Crystal record: Zr2InS3 (P-3m1)

This crystal was modelled from Zr2InSe3 (P-3m1; itself made from InSn2Te3 by substitution) by replacing Se by S.

Quantum ESPRESSO relaxed the cell in PBE, with SPMS 1.0 norm-conserving PBE pseudopotentials, cutoffs of 70 Ry for the orbitals and 280 Ry for the density, and Gaussian smearing of 0.1 eV. A copy was also relaxed with the machine-learned potential PET-OMat-S.

Computing times, on virtual CPUs of a shared server
Method | k-points | One run
PBE (Quantum ESPRESSO) | 11×11×3 | 1.8 min on 4 CPUs
TPSS (VASP) | 11×11×3 | not given
PET-OMat-S | n/a | under 1 s on 1 CPU
One run is the wall time to compute the 6-atom cell from scratch, at fixed geometry with those k-points, plus any analysis of its bands, orbitals and charges, which differs between methods.

A machine-learned potential finds that this structure, once disturbed, distorts and gains at least 19 meV per atom. The density of states is a broadened average over interpolated bands, and can be 20% or more from the value at the Fermi level itself. The formation energy's elemental references include the S8 molecule.

The crystal is trigonal (P-3m1). Its primitive cell in fractional coordinates:
a, b, c = 3.679, 3.679, 11.337 Å; α, β, γ = 90°, 90°, 120°
S 0.3333 0.6667 0.238
S 0.6667 0.3333 0.762
S 0 0 0.5
Zr 0.3333 0.6667 0.6269
Zr 0.6667 0.3333 0.3731
In 0 0 0

At 0 K, PET-OMat-S finds almost no stiffness against one strain.

Formation energy (eV/atom): PBE gives −1.258, PET-OMat-S gives −1.255
Volume per atom (Å³): PBE gives 22.15, PET-OMat-S gives 22.26
Density of states at E_F (states/eV per atom): PBE gives 0.49

It has no band gap in PBE. Local-orbital LDA in the program CP2K disagrees on the volume per atom, giving 20.02 Å³.